Relaxed structures from a DFT study of Sn on Cd's site in CdS (F-43m)

They can include metastable forms and reference structures, such as a clean host or a free molecule. Learned potentials proposed many of the starting structures, and made any amorphous part.

A periodic cell (Cd26S27Sn, charge +2), relaxed in r2SCAN:
54
Lattice="-8.8163 0 8.8163 0 8.8163 8.8163 -8.8163 8.8163 0" pbc="T T T"
Cd -2.991 2.995 0.061
Cd -5.838 5.843 0.059
Cd -5.874 2.939 2.943
Cd -2.942 5.879 2.942
Cd -2.979 0.066 2.983
Cd -0.059 2.992 2.988
Cd -8.754 5.836 2.981
Cd -5.838 8.77 2.979
S -4.406 4.4 4.41
S -7.351 7.35 4.415
S -10.27 10.271 4.417
Cd -5.829 0.067 5.829
Cd -8.763 2.988 5.832
Cd -0.06 5.843 5.838
Cd -2.984 8.77 5.835
Cd -2.94 2.941 5.877
Cd -11.745 5.898 5.886
Cd -5.874 5.877 5.876
Cd -8.814 8.817 5.906
Cd -5.893 11.752 5.89
S -10.286 7.341 7.347
S -7.344 10.282 7.346
S -7.357 4.408 7.356
S -4.412 7.352 7.355
S -13.217 10.27 7.361
S -10.276 13.212 7.357
Sn -8.816 0.006 8.818
Cd -5.829 2.992 8.755
Cd -2.976 5.843 8.759
Cd -8.816 5.91 8.815
Cd -11.727 8.818 8.819
Cd -5.905 8.819 8.814
Cd -8.816 11.732 8.816
S -16.231 10.209 10.217
S -10.204 16.228 10.214
S -10.275 4.41 10.277
S -7.345 7.342 10.287
S -13.218 7.352 10.282
S -10.286 10.283 10.288
S -4.412 10.27 10.274
S -13.221 13.225 10.296
S -7.351 13.208 10.279
Cd -5.887 5.897 11.743
Cd -8.818 8.82 11.726
Cd -11.744 11.752 11.739
S -10.279 7.354 13.22
S -13.225 10.298 13.224
S -7.36 10.271 13.22
S -16.152 13.226 13.227
S -10.297 13.223 13.222
S -13.221 16.151 13.223
S -10.219 10.21 16.235
S -13.227 13.226 16.152
S -16.236 16.232 16.241

A periodic cell (Cd26S27Sn), relaxed in r2SCAN:
54
Lattice="-8.8163 0 8.8163 0 8.8163 8.8163 -8.8163 8.8163 0" pbc="T T T"
Cd -5.885 3 2.91
Cd -3.018 0.05 3.009
Cd -8.838 5.858 2.981
S -4.406 4.439 4.398
S -7.356 7.373 4.386
S -10.29 10.312 4.408
Cd -5.805 0.058 5.8
Cd -8.771 2.952 5.875
Cd -2.921 2.997 5.872
Cd -11.735 5.876 5.876
Cd -5.874 5.932 5.857
Cd -8.816 8.849 5.866
S -7.333 4.445 7.331
S -10.277 7.36 7.333
S -4.399 7.366 7.347
S -13.199 10.313 7.325
S -7.341 10.299 7.339
S -10.271 13.268 7.345
Cd -11.738 2.955 8.833
Cd -5.859 2.975 8.771
Cd -2.996 5.85 8.819
Cd -14.642 5.867 8.776
Cd -8.808 5.912 8.806
Cd -11.741 8.842 8.796
Cd -5.873 8.845 8.81
Cd -8.806 11.785 8.799
Sn -8.795 17.445 8.863
S -10.284 4.442 10.281
S -13.225 7.37 10.259
S -7.332 7.357 10.278
S -10.267 10.296 10.267
S -4.416 10.312 10.287
S -16.128 10.37 10.296
S -13.239 13.19 10.296
S -7.353 13.275 10.262
S -10.5 16.037 10.477
Cd -11.759 5.925 11.743
Cd -5.877 5.879 11.74
Cd -14.689 8.848 11.738
Cd -8.802 8.836 11.739
Cd -8.836 2.976 11.752
Cd -11.743 11.752 11.75
S -10.27 7.364 13.215
S -13.205 10.27 13.224
S -7.327 10.31 13.193
S -16.143 13.199 13.201
S -13.224 16.122 13.228
S -10.282 13.183 13.251
Cd -8.796 5.865 14.632
Cd -11.728 8.836 14.7
Cd -14.674 11.759 14.677
S -15.99 16.075 15.973
S -10.258 10.314 16.167
S -13.186 13.192 16.15

A periodic cell (Cd26S27Sn, charge +1, atomic moments summing to 0.7 μB), relaxed in r2SCAN:
54
Lattice="-8.8163 0 8.8163 0 8.8163 8.8163 -8.8163 8.8163 0" pbc="T T T"
Cd -2.989 2.996 0.039
Cd -5.847 5.856 0.026
Cd -5.878 2.951 2.938
Cd -2.945 5.887 2.944
Cd -2.983 0.047 2.983
Cd -0.047 2.988 2.978
Cd -8.783 5.849 2.968
Cd -5.859 8.796 2.958
S -4.407 4.406 4.41
S -7.351 7.351 4.41
S -10.281 10.282 4.419
Cd -5.832 0.046 5.828
Cd -8.785 2.989 5.832
Cd -0.037 5.853 5.839
Cd -2.977 8.802 5.842
Cd -2.935 2.951 5.879
Cd -11.748 5.899 5.88
Cd -5.873 5.887 5.87
Cd -8.816 8.82 5.891
Cd -5.894 11.757 5.883
S -7.354 4.421 7.343
S -10.285 7.347 7.346
S -4.413 7.354 7.348
S -13.214 10.282 7.348
S -7.347 10.283 7.347
S -10.278 13.222 7.354
Cd -5.842 2.987 8.765
Cd -8.818 5.9 8.815
Cd -2.976 5.851 8.784
Cd -11.74 8.821 8.814
Cd -5.891 8.823 8.816
Cd -8.815 11.745 8.816
Sn -8.824 17.616 8.81
S -10.287 4.422 10.282
S -7.35 7.349 10.283
S -13.221 7.353 10.282
S -16.159 10.319 10.29
S -10.285 10.283 10.283
S -4.416 10.285 10.283
S -13.229 13.224 10.294
S -7.35 13.221 10.279
S -10.328 16.139 10.325
Cd -5.89 5.893 11.742
Cd -8.817 8.823 11.74
Cd -11.751 11.754 11.736
S -10.287 7.357 13.22
S -13.233 10.299 13.216
S -7.351 10.286 13.215
S -16.154 13.227 13.222
S -10.302 13.227 13.217
S -13.226 16.146 13.22
S -13.23 13.23 16.145
S -16.127 16.143 16.118
S -10.303 10.319 16.151

A periodic cell (Cd63S64Sn, charge +2), relaxed in r2SCAN:
128
Lattice="-11.755 0 11.755 0 11.755 11.755 -11.755 11.755 0" pbc="T T T"
Cd -2.995 2.997 0.069
Cd -8.768 8.77 0.067
Cd -2.99 0.072 2.992
Cd -5.895 2.951 2.951
Cd -0.069 2.996 2.994
Cd -8.804 5.861 2.952
Cd -2.952 5.897 2.952
Cd -11.687 8.767 2.99
Cd -5.862 8.806 2.953
Cd -8.768 11.695 2.988
S -4.405 4.403 4.407
S -7.348 7.345 4.408
S -10.29 10.292 4.423
S -13.213 13.216 4.424
Cd -5.877 -0.002 5.877
Cd -8.806 2.951 5.861
Cd -2.95 2.952 5.896
Cd -11.758 5.88 5.878
Cd -5.877 5.876 5.879
Cd -14.691 8.821 5.893
Cd -8.803 8.805 5.895
Cd -2.952 8.806 5.862
Cd -11.752 11.755 5.924
Cd -8.819 14.695 5.895
S -10.293 7.344 7.346
S -4.406 7.346 7.35
S -7.345 10.292 7.346
S -16.164 13.215 7.346
S -13.216 16.164 7.347
S -7.349 4.403 7.35
S -13.227 10.281 7.354
S -10.281 13.227 7.355
Cd -8.763 0.073 8.763
Cd -11.69 2.993 8.764
Cd -5.86 2.951 8.806
Cd -14.693 5.897 8.818
Cd -8.804 5.896 8.804
Cd -2.95 5.863 8.806
Cd -17.618 8.821 8.819
Cd -11.75 8.823 8.822
Cd -5.894 8.806 8.805
Cd -0.068 8.77 8.768
Cd -2.991 11.695 8.766
Cd -14.688 11.761 8.822
Cd -8.822 11.752 8.822
Cd -11.76 14.69 8.822
Cd -5.896 14.696 8.819
Cd -8.82 17.621 8.82
S -10.295 4.421 10.294
S -7.345 7.344 10.293
S -13.229 7.353 10.283
S -16.156 10.281 10.284
S -10.286 10.285 10.287
S -4.421 10.293 10.292
S -19.087 13.215 10.297
S -13.223 13.223 10.287
S -7.354 13.227 10.282
S -16.164 16.164 10.295
S -10.282 16.155 10.283
S -13.216 19.087 10.295
Cd -8.762 2.996 11.687
Cd -2.987 8.77 11.689
Sn -11.756 0.006 11.756
Cd -17.635 5.882 11.753
Cd -11.756 5.926 11.755
Cd -5.876 5.881 11.758
Cd -14.689 8.823 11.761
Cd -8.822 8.823 11.75
Cd -17.587 11.755 11.758
Cd -11.755 11.756 11.756
Cd -5.923 11.756 11.754
Cd -14.688 14.69 11.751
Cd -8.822 14.69 11.76
Cd -11.755 17.589 11.756
S -13.217 4.423 13.217
S -16.166 7.345 13.219
S -10.283 7.353 13.228
S -19.089 10.293 13.22
S -13.224 10.285 13.225
S -7.353 10.281 13.228
S -22.105 13.159 13.161
S -16.157 13.227 13.23
S -10.286 13.223 13.224
S -4.422 13.215 13.216
S -19.114 16.151 13.234
S -13.228 16.155 13.229
S -7.345 16.163 13.217
S -16.149 19.116 13.232
S -10.292 19.086 13.218
S -13.154 22.106 13.158
Cd -8.818 5.897 14.692
Cd -11.761 8.823 14.689
Cd -5.893 8.822 14.691
Cd -14.689 11.752 14.689
Cd -8.822 11.761 14.689
Cd -17.617 14.695 14.692
Cd -11.751 14.69 14.689
Cd -14.691 17.62 14.691
S -16.148 22.033 16.15
S -13.218 7.345 16.166
S -16.166 10.293 16.166
S -10.283 10.282 16.157
S -19.115 13.234 16.152
S -13.229 13.228 16.157
S -7.345 13.215 16.166
S -22.032 16.152 16.152
S -16.165 16.166 16.165
S -10.293 16.163 16.166
S -19.1 19.102 16.165
S -13.231 19.114 16.151
Cd -11.753 5.882 17.635
Cd -8.819 8.822 17.617
Cd -17.634 11.761 17.633
Cd -11.758 11.756 17.587
Cd -14.693 14.695 17.616
Cd -17.633 17.636 17.633
S -13.22 10.294 19.09
S -16.153 13.234 19.115
S -10.297 13.216 19.088
S -19.102 16.167 19.101
S -13.235 16.151 19.115
S -22.034 19.117 19.117
S -16.165 19.102 19.1
S -19.115 22.033 19.116
S -16.153 16.152 22.032
S -19.116 19.116 22.034
S -13.161 13.159 22.107
S -22.109 22.108 22.11

A periodic cell (Cd63S64Sn), relaxed in r2SCAN:
128
Lattice="-11.755 0 11.755 0 11.755 11.755 -11.755 11.755 0" pbc="T T T"
Cd -2.944 2.94 0.02
Cd -5.857 5.855 0.007
Cd -5.893 2.959 2.94
Cd -2.949 5.891 2.94
Cd -3.035 0.022 3.027
Cd -0.026 2.964 2.961
S -4.414 4.416 4.409
S -7.354 7.355 4.401
S -10.3 10.286 4.393
S -13.24 13.23 4.416
Cd -5.878 0.012 5.875
Cd -8.808 2.953 5.86
Cd -2.946 2.957 5.885
Cd -11.739 5.843 5.905
Cd -5.882 5.894 5.873
Cd -0.015 5.861 5.859
Cd -8.824 8.829 5.867
Cd -5.874 11.75 5.881
Cd -11.765 11.755 5.873
Cd -8.818 14.684 5.875
S -7.345 4.413 7.34
S -10.283 7.35 7.342
S -4.409 7.354 7.346
S -13.227 10.278 7.34
S -7.354 10.285 7.345
S -16.159 13.226 7.343
S -10.295 13.218 7.345
S -13.23 16.167 7.354
Cd -8.735 0.026 8.728
Cd -11.732 2.936 8.815
Cd -5.864 2.953 8.803
Cd -8.812 5.889 8.806
Cd -2.935 5.894 8.818
Cd -11.758 8.816 8.813
Cd -5.881 8.826 8.813
Cd -2.935 11.747 8.822
Cd -14.695 11.752 8.81
Cd -8.822 11.757 8.816
Cd -11.758 14.695 8.816
Cd -5.874 14.681 8.819
Cd -8.812 17.617 8.808
S -10.282 4.418 10.278
S -13.225 7.343 10.284
S -7.346 7.348 10.28
S -16.166 10.281 10.279
S -10.287 10.279 10.285
S -4.409 10.281 10.292
S -19.089 13.233 10.269
S -13.225 13.218 10.281
S -7.351 13.217 10.29
S -16.153 16.164 10.277
S -10.292 16.165 10.287
S -13.225 19.122 10.287
Cd -8.793 2.964 11.728
Cd -5.9 5.851 11.736
Cd -14.696 8.817 11.75
Cd -17.635 11.754 11.745
Cd -11.756 5.882 11.754
Cd -8.816 8.815 11.755
Cd -3.011 8.755 11.766
Cd -11.756 11.754 11.752
Cd -5.881 11.753 11.761
Cd -14.692 14.693 11.751
Cd -8.821 14.695 11.752
Cd -11.758 17.644 11.752
Sn -11.732 23.326 11.803
S -13.232 4.418 13.227
S -10.285 7.342 13.224
S -16.168 7.352 13.223
S -19.115 10.287 13.211
S -13.224 10.28 13.221
S -7.343 10.275 13.227
S -16.164 13.218 13.216
S -10.284 13.217 13.222
S -4.424 13.23 13.235
S -19.099 16.153 13.229
S -13.22 16.161 13.217
S -7.36 16.169 13.224
S -16.207 19.035 13.239
S -10.295 19.13 13.215
S -22 13.306 13.264
S -13.448 21.886 13.423
Cd -8.822 5.865 14.689
Cd -17.642 8.827 14.686
Cd -11.754 8.816 14.692
Cd -20.569 11.76 14.696
Cd -14.693 11.756 14.688
Cd -8.814 11.751 14.692
Cd -17.634 14.682 14.693
Cd -11.754 14.692 14.688
Cd -14.698 17.609 14.701
Cd -8.829 17.654 14.68
Cd -17.641 20.549 14.694
Cd -11.786 20.52 14.749
S -10.28 16.165 16.148
S -13.23 7.35 16.162
S -16.165 10.285 16.156
S -10.282 10.279 16.162
S -19.097 13.211 16.17
S -13.22 13.217 16.159
S -7.346 13.226 16.157
S -16.164 16.134 16.171
S -22.039 16.156 16.168
S -13.234 19.036 16.209
S -19.106 19.074 16.162
S -16.208 21.999 16.21
Cd -14.698 8.825 17.629
Cd -11.75 11.752 17.628
Cd -14.689 14.679 17.639
Cd -17.632 17.617 17.632
Cd -14.694 20.547 17.64
Cd -20.568 20.557 17.623
S -13.22 10.284 19.101
S -16.158 13.207 19.109
S -10.275 13.232 19.083
S -19.097 16.138 19.101
S -13.221 16.138 19.114
S -22.029 19.051 19.062
S -16.158 19.07 19.109
S -19.062 22.009 19.061
Cd -11.747 8.766 20.509
Cd -14.687 17.615 20.578
Cd -17.624 20.556 20.564
S -21.863 21.914 21.84
S -13.225 13.239 22.042
S -16.155 16.142 22.043
S -19.064 19.051 22.027
Cd -20.524 20.529 23.482

A periodic cell (Cd63S64Sn, charge +1, atomic moments summing to 0.7 μB), relaxed in r2SCAN:
128
Lattice="-11.755 0 11.755 0 11.755 11.755 -11.755 11.755 0" pbc="T T T"
Cd -2.985 2.989 0.037
Cd -8.774 8.779 0.026
Cd -5.892 2.951 2.947
Cd -8.809 5.87 2.945
Cd -2.988 0.038 2.989
Cd -0.038 2.985 2.98
Cd -11.726 8.775 2.981
Cd -8.787 11.735 2.968
S -4.404 4.406 4.407
S -7.347 7.349 4.407
S -10.29 10.291 4.412
S -13.221 13.222 4.419
Cd -5.877 0.003 5.877
Cd -8.809 2.951 5.863
Cd -2.945 2.951 5.894
Cd -11.756 5.88 5.877
Cd -5.876 5.881 5.88
Cd -14.695 8.818 5.888
Cd -8.809 8.816 5.887
Cd -11.755 11.756 5.906
Cd -8.819 14.696 5.887
S -10.293 7.349 7.344
S -7.346 10.294 7.347
S -16.162 13.216 7.347
S -13.215 16.165 7.35
S -7.348 4.405 7.351
S -4.404 7.351 7.351
S -13.226 10.281 7.35
S -10.283 13.225 7.351
Cd -8.767 0.039 8.764
Cd -11.722 2.985 8.773
Cd -5.861 2.951 8.809
Cd -14.695 5.893 8.815
Cd -8.808 5.897 8.807
Cd -2.943 5.871 8.812
Cd -17.621 8.819 8.814
Cd -11.754 8.823 8.821
Cd -5.888 8.816 8.81
Cd -0.031 8.778 8.771
Cd -2.978 11.733 8.779
Cd -14.689 11.759 8.82
Cd -8.82 11.756 8.822
Cd -11.756 14.691 8.821
Cd -5.893 14.698 8.815
Cd -8.818 17.624 8.814
S -10.289 4.42 10.286
S -13.227 7.349 10.284
S -7.345 7.348 10.293
S -16.16 10.282 10.284
S -10.287 10.286 10.288
S -4.413 10.292 10.291
S -19.092 13.222 10.287
S -13.223 13.222 10.287
S -7.348 13.225 10.285
S -16.161 16.165 10.294
S -10.283 16.159 10.284
S -13.219 19.098 10.291
Cd -8.776 2.984 11.715
Cd -2.984 8.777 11.726
Cd -17.635 5.883 11.754
Cd -11.755 5.909 11.755
Cd -5.88 5.879 11.755
Cd -14.69 8.824 11.756
Cd -8.821 8.824 11.754
Sn -0.005 11.746 11.752
Cd -17.605 11.758 11.754
Cd -11.755 11.758 11.755
Cd -5.905 11.758 11.756
Cd -14.689 14.692 11.754
Cd -8.821 14.691 11.756
Cd -11.755 17.608 11.755
S -13.223 4.421 13.223
S -16.166 7.349 13.218
S -10.284 7.35 13.226
S -19.098 10.292 13.219
S -13.223 10.286 13.223
S -7.35 10.283 13.227
S -22.031 13.249 13.233
S -16.16 13.225 13.226
S -10.287 13.222 13.223
S -4.418 13.222 13.223
S -19.107 16.16 13.232
S -13.225 16.159 13.227
S -7.347 16.164 13.217
S -16.166 19.1 13.235
S -10.289 19.097 13.219
S -13.261 22.013 13.26
Cd -14.703 5.899 14.703
Cd -8.819 5.891 14.691
Cd -17.624 8.817 14.7
Cd -11.757 8.824 14.689
Cd -5.891 8.818 14.694
Cd -14.689 11.757 14.689
Cd -8.821 11.759 14.69
Cd -17.625 14.696 14.69
Cd -11.754 14.691 14.689
Cd -14.696 17.622 14.693
S -13.218 7.35 16.166
S -16.164 10.294 16.164
S -10.284 10.283 16.16
S -19.108 13.235 16.158
S -13.227 13.226 16.161
S -7.347 13.217 16.164
S -22.032 16.161 16.16
S -16.169 16.163 16.162
S -10.293 16.164 16.162
S -19.103 19.097 16.163
S -13.237 19.099 16.163
S -16.165 22.028 16.164
Cd -11.755 5.881 17.632
Cd -14.701 8.817 17.623
Cd -8.817 8.818 17.618
Cd -17.636 11.761 17.629
Cd -11.755 11.758 17.605
Cd -14.696 14.698 17.618
Cd -17.635 17.635 17.63
S -13.221 10.294 19.098
S -16.164 13.236 19.103
S -10.289 13.223 19.092
S -19.103 16.164 19.097
S -13.237 16.16 19.102
S -22.031 19.102 19.1
S -16.166 19.097 19.098
S -19.101 22.028 19.099
S -13.243 13.251 22.025
S -16.163 16.162 22.03
S -19.102 19.102 22.027
S -22.006 22.016 22.003

A periodic cell (Cd26S27Sn, charge +2), relaxed in HSE06:
54
Lattice="-8.8163 0 8.8163 0 8.8163 8.8163 -8.8163 8.8163 0" pbc="T T T"
Sn -8.814 8.814 0
Cd -2.998 3.001 0.075
Cd -5.832 5.836 0.074
Cd -5.871 2.946 2.945
Cd -2.946 5.875 2.948
Cd -2.989 0.083 2.992
Cd -0.075 3 2.996
Cd -8.739 5.831 2.987
Cd -5.831 8.753 2.986
S -4.405 4.398 4.41
S -7.347 7.348 4.426
S -10.274 10.276 4.428
Cd -5.823 0.083 5.823
Cd -8.745 2.995 5.823
Cd -0.076 5.835 5.83
Cd -2.99 8.753 5.827
Cd -2.942 2.947 5.874
Cd -11.742 5.899 5.889
Cd -5.868 5.873 5.871
Cd -8.814 8.818 5.907
Cd -5.895 11.75 5.893
S -10.283 7.344 7.349
S -7.346 10.28 7.348
S -7.354 4.419 7.353
S -4.422 7.35 7.351
S -13.205 10.275 7.356
S -10.277 13.202 7.355
Cd -5.821 2.999 8.739
Cd -2.984 5.835 8.741
Cd -8.816 5.911 8.816
Cd -11.726 8.818 8.818
Cd -5.907 8.82 8.815
Cd -8.815 11.729 8.816
S -16.221 10.223 10.229
S -10.221 16.216 10.227
S -10.279 4.42 10.281
S -13.208 7.349 10.285
S -7.348 7.345 10.284
S -10.284 10.28 10.285
S -4.423 10.275 10.278
S -13.22 13.225 10.292
S -7.35 13.2 10.281
Cd -5.891 5.9 11.741
Cd -8.818 8.819 11.725
Cd -11.741 11.748 11.738
S -10.282 7.351 13.21
S -13.226 10.292 13.224
S -7.355 10.275 13.208
S -16.156 13.226 13.229
S -10.291 13.224 13.222
S -13.223 16.155 13.224
S -10.227 10.22 16.225
S -13.228 13.226 16.157
S -16.222 16.216 16.224

A periodic cell (Cd26S27Sn), relaxed in HSE06:
54
Lattice="-8.8163 0 8.8163 0 8.8163 8.8163 -8.8163 8.8163 0" pbc="T T T"
Cd -5.883 3.005 2.912
Cd -3.019 0.057 3.01
Cd -8.841 5.86 2.979
S -4.404 4.444 4.395
S -7.353 7.369 4.384
S -10.293 10.316 4.41
Cd -5.802 0.063 5.796
Cd -8.775 2.949 5.88
Cd -2.925 3.001 5.87
Cd -11.739 5.875 5.873
Cd -5.872 5.93 5.855
Cd -8.816 8.846 5.864
S -7.331 4.443 7.328
S -10.279 7.359 7.332
S -4.399 7.364 7.344
S -13.199 10.317 7.323
S -7.343 10.299 7.341
S -10.274 13.269 7.343
Cd -11.737 2.955 8.834
Cd -5.862 2.974 8.772
Cd -14.64 5.868 8.776
Cd -8.808 5.907 8.805
Cd -2.997 5.852 8.822
Cd -11.746 8.843 8.796
Cd -5.872 8.843 8.812
Cd -8.809 11.789 8.802
Sn -8.783 17.443 8.862
S -10.284 4.444 10.281
S -13.225 7.37 10.261
S -7.332 7.354 10.28
S -10.27 10.297 10.268
S -4.418 10.317 10.287
S -16.124 10.374 10.304
S -13.24 13.187 10.294
S -7.351 13.276 10.264
S -10.516 16.032 10.49
Cd -11.76 5.925 11.742
Cd -5.873 5.878 11.743
Cd -14.687 8.847 11.74
Cd -8.801 8.84 11.741
Cd -8.838 2.977 11.751
Cd -11.745 11.754 11.752
S -10.271 7.364 13.212
S -13.204 10.268 13.225
S -7.326 10.316 13.194
S -16.143 13.196 13.199
S -13.222 16.126 13.228
S -10.28 13.18 13.252
Cd -8.795 5.864 14.63
Cd -11.73 8.833 14.699
Cd -14.675 11.758 14.679
S -15.969 16.062 15.951
S -10.263 10.308 16.17
S -13.186 13.188 16.152

A periodic cell (Cd26S27Sn, charge +1, net moment 1 μB), relaxed in HSE06:
54
Lattice="-8.8163 0 8.8163 0 8.8163 8.8163 -8.8163 8.8163 0" pbc="T T T"
Cd -2.966 2.974 0.04
Cd -5.839 5.849 0.021
Cd -5.88 2.957 2.935
Cd -2.988 0.044 2.988
Cd -0.04 2.979 2.97
Cd -8.796 5.848 2.977
Cd -5.853 8.797 2.963
S -4.407 4.409 4.409
S -7.353 7.351 4.408
S -10.282 10.282 4.417
Cd -5.829 0.046 5.829
Cd -8.775 2.974 5.849
Cd -0.024 5.848 5.838
Cd -2.935 2.956 5.879
Cd -11.745 5.887 5.887
Cd -5.873 5.892 5.871
Cd -8.817 8.824 5.891
Cd -2.96 8.793 5.856
Cd -5.884 11.75 5.885
S -7.347 4.417 7.349
S -10.285 7.344 7.346
S -13.214 10.283 7.349
S -7.346 10.282 7.349
S -4.408 7.35 7.354
S -10.277 13.227 7.355
Cd -5.845 2.979 8.775
Cd -2.98 5.845 8.792
Cd -8.816 5.902 8.815
Cd -11.74 8.824 8.814
Cd -5.891 8.824 8.817
Cd -8.815 11.75 8.816
Sn -8.81 17.59 8.825
S -10.282 4.417 10.284
S -7.345 7.344 10.286
S -13.223 7.352 10.279
S -16.159 10.302 10.288
S -10.283 10.283 10.285
S -4.415 10.281 10.285
S -13.229 13.211 10.3
S -7.353 13.228 10.279
S -10.337 16.131 10.335
Cd -5.888 5.89 11.745
Cd -8.815 8.825 11.739
Cd -11.748 11.749 11.748
Cd -11.76 5.892 11.758
S -10.278 7.351 13.223
S -13.221 10.284 13.228
S -7.347 10.282 13.216
S -16.149 13.212 13.221
S -10.295 13.208 13.233
S -13.224 16.138 13.227
S -16.115 16.135 16.114
S -10.277 10.288 16.171
S -13.216 13.209 16.154

A periodic cell (Cd26S27Sn, charge +2), relaxed in DD-RSH-CAM:
54
Lattice="-8.8163 0 8.8163 0 8.8163 8.8163 -8.8163 8.8163 0" pbc="T T T"
Sn -8.814 8.814 0
Cd -2.994 2.997 0.072
Cd -5.836 5.84 0.071
Cd -5.872 2.944 2.945
Cd -2.945 5.875 2.947
Cd -2.985 0.078 2.988
Cd -0.071 2.996 2.992
Cd -8.742 5.835 2.983
Cd -5.835 8.756 2.983
S -4.405 4.399 4.41
S -7.348 7.349 4.424
S -10.274 10.276 4.426
Cd -5.827 0.079 5.827
Cd -8.748 2.991 5.827
Cd -0.072 5.839 5.834
Cd -2.986 8.756 5.831
Cd -2.941 2.946 5.875
Cd -11.743 5.899 5.889
Cd -5.869 5.873 5.871
Cd -8.814 8.818 5.906
Cd -5.894 11.75 5.892
S -10.283 7.344 7.349
S -7.346 10.28 7.348
S -7.354 4.418 7.353
S -4.42 7.351 7.351
S -13.207 10.275 7.357
S -10.276 13.205 7.355
Cd -5.825 2.994 8.743
Cd -2.98 5.838 8.745
Cd -8.816 5.909 8.816
Cd -11.726 8.818 8.818
Cd -5.906 8.819 8.815
Cd -8.815 11.73 8.816
S -16.231 10.214 10.219
S -10.212 16.226 10.217
S -10.279 4.419 10.28
S -7.348 7.345 10.284
S -13.21 7.35 10.284
S -10.284 10.281 10.286
S -4.421 10.275 10.278
S -13.221 13.225 10.291
S -7.35 13.203 10.28
Cd -5.89 5.899 11.742
Cd -8.818 8.819 11.726
Cd -11.741 11.748 11.738
S -10.282 7.352 13.212
S -13.226 10.291 13.224
S -7.356 10.275 13.21
S -16.157 13.227 13.229
S -10.29 13.224 13.222
S -13.223 16.156 13.224
S -10.217 10.212 16.235
S -13.229 13.227 16.158
S -16.232 16.227 16.234

A periodic cell (Cd26S27Sn), relaxed in DD-RSH-CAM:
54
Lattice="-8.8163 0 8.8163 0 8.8163 8.8163 -8.8163 8.8163 0" pbc="T T T"
Cd -5.885 3 2.91
Cd -3.018 0.05 3.009
Cd -8.838 5.858 2.981
S -4.406 4.439 4.398
S -7.356 7.373 4.386
S -10.29 10.312 4.408
Cd -5.805 0.058 5.8
Cd -8.771 2.952 5.875
Cd -2.921 2.997 5.872
Cd -11.735 5.876 5.876
Cd -5.874 5.932 5.857
Cd -8.816 8.849 5.866
S -7.333 4.445 7.331
S -10.277 7.36 7.333
S -4.399 7.366 7.347
S -13.199 10.313 7.325
S -7.341 10.299 7.339
S -10.271 13.268 7.345
Cd -11.738 2.955 8.833
Cd -5.859 2.975 8.771
Cd -2.996 5.85 8.819
Cd -14.642 5.867 8.776
Cd -8.808 5.912 8.806
Cd -11.741 8.842 8.796
Cd -5.873 8.845 8.81
Cd -8.806 11.785 8.799
Sn -8.795 17.445 8.863
S -10.284 4.442 10.281
S -13.225 7.37 10.259
S -7.332 7.357 10.278
S -10.267 10.296 10.267
S -4.416 10.312 10.287
S -16.128 10.37 10.296
S -13.239 13.19 10.296
S -7.353 13.275 10.262
S -10.5 16.037 10.477
Cd -11.759 5.925 11.743
Cd -5.877 5.879 11.74
Cd -14.689 8.848 11.738
Cd -8.802 8.836 11.739
Cd -8.836 2.976 11.752
Cd -11.743 11.752 11.75
S -10.27 7.364 13.215
S -13.205 10.27 13.224
S -7.327 10.31 13.193
S -16.143 13.199 13.201
S -13.224 16.122 13.228
S -10.282 13.183 13.251
Cd -8.796 5.865 14.632
Cd -11.728 8.836 14.7
Cd -14.674 11.759 14.677
S -15.99 16.075 15.973
S -10.258 10.314 16.167
S -13.186 13.192 16.15

A periodic cell (Cd26S27Sn, charge +1, net moment 1 μB), relaxed in DD-RSH-CAM:
54
Lattice="-8.8163 0 8.8163 0 8.8163 8.8163 -8.8163 8.8163 0" pbc="T T T"
Cd -2.964 2.971 0.042
Cd -5.841 5.851 0.02
Cd -5.879 2.959 2.936
Cd -2.986 0.043 2.986
Cd -0.04 2.976 2.968
Cd -8.796 5.85 2.974
Cd -5.857 8.796 2.958
S -4.406 4.411 4.408
S -7.352 7.351 4.409
S -10.285 10.285 4.417
Cd -5.831 0.045 5.831
Cd -0.023 5.85 5.84
Cd -8.774 2.97 5.852
Cd -2.937 2.958 5.878
Cd -11.746 5.885 5.886
Cd -5.873 5.89 5.87
Cd -8.818 8.824 5.888
Cd -2.956 8.792 5.86
Cd -5.883 11.749 5.884
S -7.346 4.418 7.348
S -10.284 7.346 7.347
S -13.214 10.286 7.346
S -7.348 10.282 7.35
S -4.409 7.349 7.352
S -10.279 13.228 7.352
Cd -5.848 2.976 8.775
Cd -2.977 5.848 8.793
Cd -8.816 5.898 8.816
Cd -11.743 8.824 8.813
Cd -5.889 8.823 8.818
Cd -8.816 11.753 8.816
Sn -8.809 17.584 8.826
S -10.284 4.418 10.286
S -7.346 7.346 10.286
S -13.223 7.351 10.28
S -16.176 10.29 10.271
S -10.282 10.283 10.284
S -4.416 10.285 10.288
S -13.229 13.211 10.297
S -7.351 13.229 10.28
S -10.324 16.148 10.321
Cd -5.886 5.887 11.747
Cd -8.814 8.824 11.742
Cd -11.748 11.748 11.75
Cd -11.761 5.89 11.758
S -10.279 7.35 13.222
S -13.221 10.279 13.228
S -7.345 10.285 13.215
S -16.153 13.212 13.221
S -10.291 13.209 13.234
S -13.223 16.141 13.227
S -16.129 16.15 16.127
S -10.26 10.274 16.189
S -13.215 13.209 16.158
